Sr4AgAu3Bi4 (Cm)

This crystal was derived from SrAuBi (P63mc) by replacing 25% of the Au by Ag in an ordered pattern.

Method
We optimised the atoms and lattice with plane-wave r2SCAN in our DFT code, keeping the symmetry. We then ran vdW-DF-cx (VASP) on the result. For comparison we relaxed it with PBEsol (our DFT code).

Computing times, on virtual CPUs of a shared AMD EPYC server
Method | k-points | One run
r2SCAN (our DFT code) | 7×7×7 | 2.5 min on 4 CPUs
r2SCAN (VASP) | 7×7×7 | not given
PBEsol (our DFT code) | 7×7×7 | 3.7 min on 2 CPUs
vdW-DF-cx (VASP) | 7×7×7 | not given
TASK (VASP) | 7×7×7 | not given
HSE06 (our DFT code) | 7×7×7 | 2.7 min on 16 CPUs
One run is the wall time to compute the 12-atom cell from scratch, at fixed geometry with those k-points, plus any analysis of its bands, orbitals and charges, which differs between methods.

The density of states is a broadened average over interpolated bands, and can be 20% or more from the value at the Fermi level itself.

Properties
Formation energy (eV/atom): r2SCAN gives −0.815, PBEsol gives −0.713
Volume per atom (Å³): r2SCAN gives 29.97, PBEsol gives 28.37
Density of states within 0.4 eV of E_F (states/eV per atom): r2SCAN gives 0.07, PBEsol gives 0.11, vdW-DF-cx gives 0.13

It has no band gap in r2SCAN. It has none in HSE06 either.

Structure
{"space_group": "Cm (No. 8)", "abc_angstrom": [19.481, 4.866, 8.412], "angles": [90, 115.56, 90], "sites": [["Sr", "2a", 0.9995, 0, 0.0072], ["Sr", "2a", 0.4971, 0, 0.4893], ["Sr", "2a", 0.2478, 0, 0.2514], ["Sr", "2a", 0.7495, 0, 0.7454], ["Ag", "2a", 0.112, 0, 0.7811], ["Au", "2a", 0.6182, 0, 0.2841], ["Au", "2a", 0.8646, 0, 0.1983], ["Au", "2a", 0.3664, 0, 0.6981], ["Bi", "2a", 0.3744, 0, 0.0402], ["Bi", "2a", 0.8809, 0, 0.5479], ["Bi", "2a", 0.6276, 0, 0.9593], ["Bi", "2a", 0.1264, 0, 0.4621]]}